Tetragonal CSn9 from first principles

CSn9 was derived from GeSi9 (I-4; itself made from Si by substitution) by replacing Ge by C, then replacing Si by Sn.

Structure relaxed by r2SCAN in the program VASP. Relaxed separately: the machine-learned potential SevenNet-l3i5.

Computing times, on virtual CPUs of a shared Intel Xeon server
Method | k-points | One run
r2SCAN (VASP) | 6×6×6 | 5.4 min on 8 CPUs
LAK (VASP) | 6×6×6 | 14 min on 1 CPU
SevenNet-l3i5 | n/a | under 1 s on 1 CPU
One run is the wall time to compute the 10-atom cell from scratch, at fixed geometry with those k-points, plus any analysis of its bands, orbitals and charges, which differs between methods.

The formation energy's elemental references include diamond-cubic C. The density of states is a broadened average over interpolated bands, and can be 20% or more from the value at the Fermi level itself.

The crystal is tetragonal (I-4). Its primitive cell in POSCAR format:
CSn9
1.0
-4.9155 -3.1393 4.9155
4.9155 -3.1393 -4.9155
4.9155 3.1393 4.9155
Sn C
9 1
Direct
0.5358 0.6464 0.6827
0.7226 0.1331 0.7524
0.3536 0.0363 0.8895
0.5 0.5 0
0.1469 0.4642 0.1105
0.3807 0.9702 0.2476
0.9637 0.8531 0.3173
0.0298 0.2774 0.4104
0.8669 0.6193 0.5896
0.75 0.25 0.5

Method | Formation energy (eV/atom) | Volume per atom (Å³) | Bulk modulus (GPa) | Density of states at E_F (states/eV per atom)
r2SCAN | 0.241 | 30.34 | n/a | 0.02
SevenNet-l3i5 | 0.279 | 31.17 | 45 | n/a

It has no band gap in r2SCAN, and the states at the Fermi level are mainly Sn p. The tight-binding model GFN1-xTB has no result, as it relaxes the crystal to another structure.

At 0 K, SevenNet-l3i5 finds no imaginary vibration in a supercell of 80 atoms. In r2SCAN it is unstable against its elements.